Relaxed structures: Cu2ZnGeS4

In Cu2ZnGeS4, every Zn atom was replaced by Mn or Sr. Each began in the structure of Cu2ZnGeS4, and the atoms and the lattice relaxed within its symmetry.

Cu2ZnGeS4 (I-42m), relaxed in HSE06 (VASP):
{"group": "I-42m", "cell": {"a": 5.302, "c": 10.726}, "sites": [["Cu", "4d", 0, 0.5, 0.25], ["Ge", "2b", 0, 0, 0.5], ["S", "8i", 0.2395, 0.2395, 0.6246], ["Zn", "2a", 0, 0, 0]]}

Cu2ZnGeS4 (I-42m), relaxed in SOGGA11 (VASP):
{"group": "I-42m", "cell": {"a": 5.321, "c": 10.656}, "sites": [["Cu", "4d", 0, 0.5, 0.25], ["Ge", "2b", 0, 0, 0.5], ["S", "8i", 0.2405, 0.2405, 0.6266], ["Zn", "2a", 0, 0, 0]]}

Cu2MnGeS4 (I-42m), spin-polarized, relaxed in PBEsol (GPAW):
{"group": "I-42m", "cell": {"a": 5.338, "c": 10.407}, "sites": [["Cu", "4d", 0, 0.5, 0.25], ["Ge", "2b", 0, 0, 0.5], ["Mn", "2a", 0, 0, 0], ["S", "8i", 0.242, 0.242, 0.6291]]}

Cu2MnGeS4 (I-42m), spin-polarized, relaxed in SOGGA11 (VASP):
{"group": "I-42m", "cell": {"a": 5.454, "c": 10.319}, "sites": [["Cu", "4d", 0, 0.5, 0.25], ["Ge", "2b", 0, 0, 0.5], ["Mn", "2a", 0, 0, 0], ["S", "8i", 0.2352, 0.2352, 0.6288]]}

Cu2SrGeS4 (I-42m), relaxed in SOGGA11 (VASP):
{"group": "I-42m", "cell": {"a": 6.362, "c": 8.008}, "sites": [["Cu", "4d", 0, 0.5, 0.25], ["Ge", "2b", 0, 0, 0.5], ["S", "8i", 0.1999, 0.1999, 0.6652], ["Sr", "2a", 0, 0, 0]]}
